Relaxed structures: Ta2NbB6

In Ta2NbB6, one Ta atom in 6 was replaced by Zr or Pb. All runs used one cell of 27 atoms, in which the atoms and the lattice relaxed.

Ta2NbB6 (P-31m), relaxed in r2SCAN (our DFT code):
{"group": "P-31m", "cell": {"a": 5.355, "c": 3.317}, "sites": [["B", "6k", 0, 0.3341, 0.499], ["Nb", "1a", 0, 0, 0], ["Ta", "2c", "1/3", "2/3", 0]]}

Ta2NbB6 (P-31m), relaxed in PBEsol (our DFT code):
{"group": "P-31m", "cell": {"a": 5.346, "c": 3.291}, "sites": [["B", "6k", 0, 0.3339, 0.4991], ["Nb", "1a", 0, 0, 0], ["Ta", "2c", "1/3", "2/3", 0]]}

Ta2NbB6 (P-31m), relaxed in BEEF-vdW (VASP):
{"group": "P-31m", "cell": {"a": 5.369, "c": 3.332}, "sites": [["B", "6k", 0, 0.3338, 0.4992], ["Nb", "1a", 0, 0, 0], ["Ta", "2c", "1/3", "2/3", 0]]}

Ta2NbB6 (P-31m), relaxed in r2SCAN+SOC (our DFT code):
{"group": "P-31m", "cell": {"a": 5.353, "c": 3.317}, "sites": [["B", "6k", 0, 0.3341, 0.499], ["Nb", "1a", 0, 0, 0], ["Ta", "2c", "1/3", "2/3", 0]]}

Ta2NbB6 (P-31m), relaxed in HSE06 (our DFT code):
{"group": "P-31m", "cell": {"a": 5.346, "c": 3.303}, "sites": [["B", "6k", 0, 0.3338, 0.4988], ["Nb", "1a", 0, 0, 0], ["Ta", "2c", "1/3", "2/3", 0]]}

Ta2NbB6 (P-31m), relaxed in HISS (our DFT code):
{"group": "P-31m", "cell": {"a": 5.325, "c": 3.294}, "sites": [["B", "6k", 0, 0.3338, 0.4988], ["Nb", "1a", 0, 0, 0], ["Ta", "2c", "1/3", "2/3", 0]]}

Zr substituting for Ta in Ta2NbB6 (P-31m), 1 in 6, relaxed in r2SCAN (our DFT code):
{"group": "R32", "cell": {"a": 9.302, "c": 10.017}, "sites": [["B", "18f", 0.11, 0.5545, 0.3345], ["B", "18f", 0.1104, 0.5547, 0.9989], ["B", "18f", 0.1104, 0.2216, 0.0001], ["Nb", "9e", 0, 0.6659, 0.5], ["Ta", "6c", 0, 0, 0.1665], ["Ta", "9e", 0, 0.3341, 0.5], ["Zr", "3b", 0, 0, 0.5]]}

Zr substituting for Ta in Ta2NbB6 (P-31m), 1 in 6, relaxed in PBEsol (our DFT code):
{"group": "R32", "cell": {"a": 9.288, "c": 9.923}, "sites": [["B", "18f", 0.11, 0.5546, 0.8345], ["B", "18f", 0.1104, 0.5549, 0.499], ["B", "18f", 0.1106, 0.2216, 0.5001], ["Nb", "9d", 0, 0.6661, 0], ["Ta", "6c", 0, 0, 0.3334], ["Ta", "9d", 0, 0.3338, 0], ["Zr", "3a", 0, 0, 0]]}

Zr substituting for Ta in Ta2NbB6 (P-31m), 1 in 6, relaxed in BEEF-vdW (VASP):
{"group": "R32", "cell": {"a": 9.323, "c": 10.055}, "sites": [["B", "18f", 0.11, 0.5547, 0.8343], ["B", "18f", 0.1104, 0.5549, 0.4991], ["B", "18f", 0.1106, 0.2216, 0.5001], ["Nb", "9d", 0, 0.666, 0], ["Ta", "6c", 0, 0, 0.3333], ["Ta", "9d", 0, 0.334, 0], ["Zr", "3a", 0, 0, 0]]}

Zr substituting for Ta in Ta2NbB6 (P-31m), 1 in 6, relaxed in r2SCAN+SOC (our DFT code):
{"group": "R32", "cell": {"a": 9.299, "c": 10.019}, "sites": [["B", "18f", 0.11, 0.5545, 0.3345], ["B", "18f", 0.1104, 0.5547, 0.9989], ["B", "18f", 0.1104, 0.2215, 0.0001], ["Nb", "9e", 0, 0.6659, 0.5], ["Ta", "6c", 0, 0, 0.1665], ["Ta", "9e", 0, 0.3341, 0.5], ["Zr", "3b", 0, 0, 0.5]]}

Zr substituting for Ta in Ta2NbB6 (P-31m), 1 in 6, relaxed in HSE06 (our DFT code):
{"group": "R32", "cell": {"a": 9.287, "c": 9.963}, "sites": [["B", "18f", 0.11, 0.5547, 0.3343], ["B", "18f", 0.1104, 0.5549, 0.9992], ["B", "18f", 0.1106, 0.2217, 0.0002], ["Nb", "9e", 0, 0.666, 0.5], ["Ta", "6c", 0, 0, 0.1665], ["Ta", "9e", 0, 0.334, 0.5], ["Zr", "3b", 0, 0, 0.5]]}

Zr substituting for Ta in Ta2NbB6 (P-31m), 1 in 6, relaxed in HISS (our DFT code):
{"group": "R32", "cell": {"a": 9.248, "c": 9.948}, "sites": [["B", "18f", 0.11, 0.5547, 0.3343], ["B", "18f", 0.1104, 0.5549, 0.9993], ["B", "18f", 0.1106, 0.2217, 0.0003], ["Nb", "9e", 0, 0.6659, 0.5], ["Ta", "6c", 0, 0, 0.1664], ["Ta", "9e", 0, 0.3341, 0.5], ["Zr", "3b", 0, 0, 0.5]]}

Pb substituting for Ta in Ta2NbB6 (P-31m), 1 in 6, relaxed in r2SCAN (our DFT code):
{"group": "R32", "cell": {"a": 9.243, "c": 10.512}, "sites": [["B", "18f", 0.1079, 0.5536, 0.342], ["B", "18f", 0.1083, 0.5537, 0.9905], ["B", "18f", 0.1106, 0.2218, 0.0002], ["Nb", "9e", 0, 0.6638, 0.5], ["Pb", "3b", 0, 0, 0.5], ["Ta", "6c", 0, 0, 0.1604], ["Ta", "9e", 0, 0.3363, 0.5]]}

Pb substituting for Ta in Ta2NbB6 (P-31m), 1 in 6, relaxed in PBEsol (our DFT code):
{"group": "R32", "cell": {"a": 9.25, "c": 10.351}, "sites": [["B", "18f", 0.1077, 0.5535, 0.3418], ["B", "18f", 0.1082, 0.5538, 0.9909], ["B", "18f", 0.1106, 0.2218, 0.0003], ["Nb", "9e", 0, 0.664, 0.5], ["Pb", "3b", 0, 0, 0.5], ["Ta", "6c", 0, 0, 0.1608], ["Ta", "9e", 0, 0.3355, 0.5]]}

Pb substituting for Ta in Ta2NbB6 (P-31m), 1 in 6, relaxed in BEEF-vdW (VASP):
{"group": "R32", "cell": {"a": 9.278, "c": 10.52}, "sites": [["B", "18f", 0.1077, 0.5536, 0.8417], ["B", "18f", 0.1081, 0.5538, 0.491], ["B", "18f", 0.1107, 0.2218, 0.5002], ["Nb", "9d", 0, 0.6639, 0], ["Pb", "3a", 0, 0, 0], ["Ta", "6c", 0, 0, 0.339], ["Ta", "9d", 0, 0.3359, 0]]}

Pb substituting for Ta in Ta2NbB6 (P-31m), 1 in 6, relaxed in r2SCAN+SOC (our DFT code):
{"group": "R32", "cell": {"a": 9.231, "c": 10.528}, "sites": [["B", "18f", 0.1081, 0.5537, 0.3424], ["B", "18f", 0.1083, 0.5538, 0.9903], ["B", "18f", 0.1107, 0.222, 0.0001], ["Nb", "9e", 0, 0.6641, 0.5], ["Pb", "3b", 0, 0, 0.5], ["Ta", "6c", 0, 0, 0.1602], ["Ta", "9e", 0, 0.3359, 0.5]]}

Pb substituting for Ta in Ta2NbB6 (P-31m), 1 in 6, relaxed in HSE06 (our DFT code):
{"group": "R32", "cell": {"a": 9.249, "c": 10.398}, "sites": [["B", "18f", 0.1077, 0.5536, 0.8413], ["B", "18f", 0.1081, 0.5539, 0.491], ["B", "18f", 0.1107, 0.2218, 0.5004], ["Nb", "9d", 0, 0.6636, 0], ["Pb", "3a", 0, 0, 0], ["Ta", "6c", 0, 0, 0.3399], ["Ta", "9d", 0, 0.3362, 0]]}

Pb substituting for Ta in Ta2NbB6 (P-31m), 1 in 6, relaxed in HISS (our DFT code):
{"group": "R32", "cell": {"a": 9.213, "c": 10.365}, "sites": [["B", "18f", 0.1079, 0.5536, 0.8411], ["B", "18f", 0.1082, 0.5539, 0.4912], ["B", "18f", 0.1107, 0.2219, 0.5005], ["Nb", "9d", 0, 0.6635, 0], ["Pb", "3a", 0, 0, 0], ["Ta", "6c", 0, 0, 0.3404], ["Ta", "9d", 0, 0.3359, 0]]}
